Crystal record: CuInS2 (Ama2)

CuInS2 was derived from AgInS2 (I-42d) by rearranging the Ag and In atoms into a pattern of space group Ama2, then replacing Ag by Cu.

Method
Structure relaxed by PBEsol in the program VASP. Relaxed separately: the machine-learned potential SevenNet-0+D3(BJ).

Computing times, on virtual CPUs of a shared server
Method | k-points | One run
PBEsol (VASP) | 4×4×3 | 5.4 min on 4 CPUs
LAK (VASP) | 4×4×3 | 12 min on 8 CPUs
HSE06 (VASP) | 2×2×2 | 8.8 min on 8 CPUs
SevenNet-0+D3(BJ) | n/a | under 1 s on 1 CPU
One run is the wall time to compute the 16-atom cell from scratch, at fixed geometry with those k-points, plus any analysis of its bands, orbitals and charges, which differs between methods.

The formation energy's elemental references include the S8 molecule.

Structure
The crystal is orthorhombic (Ama2). Its primitive cell in POSCAR format:
CuInS2
1.0
-2.7454 2.7454 5.5156
2.7454 -2.7454 5.5156
5.4866 5.4866 0
S Cu In
8 4 4
Direct
0.392 0.3575 0.2625
0.8531 0.8964 0.7625
0.8447 0.3817 0.4978
0.3657 0.9088 0.9978
0.8531 0.8964 0.2331
0.392 0.3575 0.7331
0.8773 0.3491 0.9978
0.4044 0.87 0.4978
0.0135 0.9808 0.9978
0.4764 0.5179 0.4978
0.4909 0.9953 0.2478
0.4909 0.9953 0.7478
0.0057 0.5101 0.7478
0.0057 0.5101 0.2478
0.4757 0.5283 0.9978
0.0239 0.98 0.4978

In has 4 S at 2.42 to 2.57 Å; Cu has 4 S at 2.26 to 2.34 Å.

Stability
At 0 K, SevenNet-0+D3(BJ) finds no imaginary vibration in a supercell of 64 atoms.

Properties
Formation energy (eV/atom): PBEsol gives −0.478, SevenNet-0+D3(BJ) gives −0.519
Volume per atom (Å³): PBEsol gives 20.77, SevenNet-0+D3(BJ) gives 20.80
Bulk modulus (GPa): SevenNet-0+D3(BJ) gives 66

It has no band gap in PBEsol.

Experiment
A sample of this composition has been made, with a cell that fits I-42d (quoted by Xiong et al., 2025).